Relaxed structures: Hf2RhAu3

Films of Hf2RhAu3 with (110) faces were cut to different thicknesses. Each has the bulk's composition, and bare surfaces. The in-plane lattice was held at the bulk's, and all atoms relaxed.

The (110) surface of Hf2RhAu3 (P4mm), 4.9 Å film, relaxed in r2SCAN:
12
Lattice="8.6772 0 0 0 4.9569 0 0 0 15.4581" pbc="T T F"
Au 1.349 0 6.447
Au 5.699 2.478 6.353
Au 7.18 0 6.492
Hf 4.17 0 6.601
Hf 8.67 2.478 6.603
Rh 2.936 2.478 6.669
Rh 2.936 0 8.79
Hf 8.67 0 8.855
Hf 4.17 2.478 8.857
Au 1.349 2.478 9.011
Au 7.18 2.478 8.966
Au 5.699 0 9.105

The (110) surface of Hf2RhAu3 (P4mm), 4.9 Å film, relaxed in PBEsol:
12
Lattice="8.6177 0 0 0 4.925 0 0 0 15.4581" pbc="T T F"
Au 5.657 2.462 6.401
Au 1.341 0 6.453
Au 7.136 0 6.504
Hf 4.149 0 6.593
Hf 8.616 2.462 6.603
Rh 2.9 2.462 6.684
Rh 2.9 0 8.775
Hf 8.616 0 8.855
Hf 4.149 2.462 8.865
Au 1.341 2.462 9.005
Au 7.136 2.462 8.954
Au 5.657 0 9.057

The (110) surface of Hf2RhAu3 (P4mm), 7.4 Å film, relaxed in r2SCAN:
18
Lattice="8.6772 0 0 0 4.9569 0 0 0 17.9163" pbc="T T F"
Au 5.682 2.478 6.406
Au 1.373 0 6.463
Au 7.203 0 6.48
Hf 0.011 2.478 6.473
Hf 4.18 0 6.578
Rh 2.855 2.478 6.728
Hf 0.001 0 8.958
Rh 2.945 0 8.958
Au 5.73 0 8.958
Au 1.305 2.478 8.958
Hf 4.198 2.478 8.958
Au 7.196 2.478 8.958
Rh 2.855 2.478 11.189
Hf 4.18 0 11.338
Au 7.203 0 11.437
Hf 0.011 2.478 11.443
Au 1.373 0 11.453
Au 5.682 2.478 11.511

The (110) surface of Hf2RhAu3 (P4mm), 7.4 Å film, relaxed in PBEsol:
18
Lattice="8.6177 0 0 0 4.925 0 0 0 17.9163" pbc="T T F"
Au 5.649 2.462 6.448
Au 1.364 0 6.491
Au 7.152 0 6.503
Hf 0.01 2.462 6.482
Hf 4.156 0 6.583
Rh 2.833 2.462 6.734
Hf 0 0 8.958
Rh 2.916 0 8.958
Au 5.686 0 8.958
Au 1.299 2.462 8.958
Hf 4.173 2.462 8.958
Au 7.147 2.462 8.958
Rh 2.833 2.462 11.182
Hf 4.156 0 11.334
Au 1.364 0 11.426
Au 7.152 0 11.413
Hf 0.01 2.462 11.435
Au 5.649 2.462 11.468

The (110) surface of Hf2RhAu3 (P4mm), 9.8 Å film, relaxed in r2SCAN:
24
Lattice="8.6772 0 0 0 4.9569 0 0 0 20.3744" pbc="T T F"
Au 1.362 0 6.419
Au 7.18 0 6.419
Au 5.652 2.478 6.442
Hf 0.023 2.478 6.469
Hf 4.16 0 6.561
Rh 2.816 2.478 6.749
Hf 8.676 0 8.844
Rh 2.944 0 8.913
Au 5.747 0 8.948
Au 7.223 2.478 8.933
Hf 4.2 2.478 8.971
Au 1.35 2.478 9.051
Au 1.35 0 11.323
Hf 4.2 0 11.403
Au 7.223 0 11.441
Au 5.747 2.478 11.426
Rh 2.944 2.478 11.461
Hf 8.676 2.478 11.531
Rh 2.816 0 13.626
Hf 4.16 2.478 13.813
Hf 0.023 0 13.906
Au 5.652 0 13.932
Au 1.362 2.478 13.955
Au 7.18 2.478 13.956

The (110) surface of Hf2RhAu3 (P4mm), 9.8 Å film, relaxed in PBEsol:
24
Lattice="8.6177 0 0 0 4.925 0 0 0 20.3744" pbc="T T F"
Au 1.356 0 6.448
Au 7.131 0 6.448
Hf 0.019 2.462 6.493
Au 5.625 2.462 6.491
Hf 4.14 0 6.569
Rh 2.799 2.462 6.766
Rh 2.913 0 8.911
Au 5.702 0 8.949
Hf 8.613 0 8.853
Hf 4.172 2.462 8.984
Au 7.167 2.462 8.959
Au 1.344 2.462 9.06
Au 1.344 0 11.315
Hf 4.172 0 11.391
Au 7.167 0 11.415
Au 5.702 2.462 11.426
Rh 2.913 2.462 11.463
Hf 8.613 2.462 11.522
Rh 2.799 0 13.608
Hf 4.14 2.462 13.806
Hf 0.019 0 13.882
Au 5.625 0 13.883
Au 1.356 2.462 13.927
Au 7.131 2.462 13.927
